Crystal record: TiV2MoSi8 (Pmm2)

This crystal was built from TiTa2MoSi8 (Pmm2; itself made from TiSi2 by substitution) by replacing Ta by V.

How was it computed?
The geometry is from PBE (VASP, 500 eV cutoff) under symmetry constraints. Values from the machine-learned potential PET-MAD-S 1.6 follow a separate relaxation.

Computing times, on virtual CPUs of a shared server
Method | k-points | One run
PBE (VASP) | 10×10×3 | 2.8 min on 4 CPUs
PET-MAD-S 1.6 | n/a | under 1 s on 1 CPU
One run is the wall time to compute the 12-atom cell from scratch, at fixed geometry with those k-points, plus any analysis of its bands, orbitals and charges, which differs between methods.

A machine-learned potential finds that this structure, once disturbed, distorts and gains at least 8 meV per atom. The density of states is a broadened average over interpolated bands, and can be 20% or more from the value at the Fermi level itself.

Where are the atoms?
{"space_group": "Pmm2 (No. 25)", "abc_angstrom": [3.451, 3.548, 13.48], "angles": [90, 90, 90], "sites": [["Si", "1c", 0.5, 0, 0.0509], ["Si", "1d", 0.5, 0.5, 0.9297], ["Si", "1c", 0.5, 0, 0.7447], ["Si", "1d", 0.5, 0.5, 0.2569], ["Si", "1a", 0, 0, 0.5656], ["Si", "1b", 0, 0.5, 0.4465], ["Si", "1a", 0, 0, 0.2538], ["Si", "1b", 0, 0.5, 0.7494], ["Ti", "1c", 0.5, 0, 0.3992], ["Mo", "1b", 0, 0.5, 0.1109], ["V", "1d", 0.5, 0.5, 0.6083], ["V", "1a", 0, 0, 0.8843]]}

What does the calculation predict?
Formation energy (eV/atom): PBE gives −0.314, PET-MAD-S 1.6 gives −0.329
Volume per atom (Å³): PBE gives 13.76, PET-MAD-S 1.6 gives 13.26
Bulk modulus (GPa): PET-MAD-S 1.6 gives 151
Density of states within 0.4 eV of E_F (states/eV per atom): PBE gives 0.51

It has no band gap in PBE, and the states at the Fermi level are mainly V d and Mo d.

What is known of its stability?
At 0 K, PET-MAD-S 1.6 finds it unstable, with imaginary vibration in a supercell of 48 atoms (down to 89i cm⁻¹).